In5Sc3N8 (P-4)

This crystal was built from In5Ga3N8 (Cmm2; itself made from Ga3AlN4 by substitution) by replacing Ga by Sc, then rearranging the Sc and In atoms into a pattern of space group P-4.

How was it computed?
PBEsol: plane-wave DFT (VASP), gave the structure
SevenNet-l3i5: machine-learned potential, relaxed for itself

Computing times, on virtual CPUs of a shared server
Method | k-points | One run
PBEsol (VASP) | 5×5×3 | 3.5 min on 4 CPUs
SevenNet-l3i5 | n/a | under 1 s on 1 CPU
One run is the wall time to compute the 16-atom cell from scratch, at fixed geometry with those k-points, plus any analysis of its bands, orbitals and charges, which differs between methods.

Where are the atoms?
The crystal is tetragonal (P-4). Its primitive cell in fractional coordinates:
a, b, c = 4.929, 4.929, 9.883 Å; α, β, γ = 90°, 90°, 90°
N 0.7438 0.756 0.3725
N 0.2559 0.2437 0.3725
N 0.2637 0.7503 0.1255
N 0.736 0.2494 0.1255
N 0.7503 0.736 0.8773
N 0.2494 0.2637 0.8773
N 0.2437 0.7438 0.6303
N 0.756 0.2559 0.6303
Sc 0.4998 0.4998 0.0014
Sc 0.9998 0.4998 0.753
Sc 0.4998 0.9998 0.2497
In 0.4998 0.9998 0.7539
In 0.9998 0.9998 0.0014
In 0.9998 0.4998 0.2489
In 0.9998 0.9998 0.5014
In 0.4998 0.4998 0.5014

Sc has 4 N at 2.09 Å; In has 4 N at 2.16 to 2.17 Å.

What does the calculation predict?
Property | PBEsol | SevenNet-l3i5
Band gap (eV) | 1.39 | n/a
Formation energy (eV/atom) | −0.651 | −0.567
Volume per atom (Å³) | 15.01 | 15.50
Bulk modulus (GPa) | n/a | 126
Harmonic-mean electron mass (m_e) | 0.311 | n/a

In PBEsol the gap is indirect; the valence edge is mainly N p.

What is known of its stability?
At 0 K, SevenNet-l3i5 finds no imaginary vibration in a supercell of 64 atoms. In PBEsol another ordering, of space group Cmm2, lies 2 meV/atom lower.